Mg2CdNi3Zn2 (Immm)

This crystal was modelled from Mg3Pd3Zn2 (Immm) by replacing 33.3% of the Mg by Cd in an ordered pattern, then replacing Pd by Ni.

Structure relaxed by r2SCAN in a DFT program. Relaxed separately: the hybrid HSE06, PBEsol and the machine-learned potential SevenNet-0.

Computing times, on virtual CPUs of a shared AMD EPYC server
Method | k-points | One run
r2SCAN | 9×9×9 | 1.7 min on 1 CPU
PBEsol | 9×9×9 | 57 s on 1 CPU
r2SCAN+rVV10 | 9×9×9 | 61 s on 1 CPU
HSE06 | 7×7×7 | 44 s on 6 CPUs
SevenNet-0 | n/a | under 1 s on 1 CPU
One run is the wall time to compute the 8-atom cell from scratch, at fixed geometry with those k-points, plus any analysis of its bands, orbitals and charges, which differs between methods.

The properties listed below are for a state with no moment on Ni. HSE06 tends to make a metal's bands too wide and its moments too large, so a GGA is often nearer to measurement. The density of states is a broadened average over interpolated bands, and can be 20% or more from the value at the Fermi level itself.

Property | Method and value
Formation energy (eV/atom) | r2SCAN gives −0.100, HSE06 gives −0.142, PBEsol gives −0.126, SevenNet-0 gives −0.146
Volume per atom (Å³) | r2SCAN gives 13.90, HSE06 gives 14.15, PBEsol gives 13.71, SevenNet-0 gives 14.31
Bulk modulus (GPa) | HSE06 gives 98, PBEsol gives 110, SevenNet-0 gives 101
Density of states at E_F (states/eV per atom) | r2SCAN gives 0.31, HSE06 gives 0.23, PBEsol gives 0.35
Highest phonon at Γ (cm⁻¹) | r2SCAN gives 310, HSE06 gives 299, PBEsol gives 314, SevenNet-0 gives 291

It has no band gap in r2SCAN. It has none in HSE06 either.

At 0 K, r2SCAN finds no imaginary vibration at the zone centre.

The crystal is orthorhombic (Immm). Its primitive cell in extended XYZ format, in Å:
8
Lattice="-3.3895 0 0 0 4.0505 0 1.6947 -2.0252 -8.0969" pbc="T T T"
Cd 0 0 0
Mg 0 2.025 -1.995
Mg -1.695 0 -6.102
Zn -1.695 2.025 -4.124
Zn 0 0 -3.973
Ni -1.695 2.025 0
Ni 0 2.025 -5.96
Ni -1.695 0 -2.137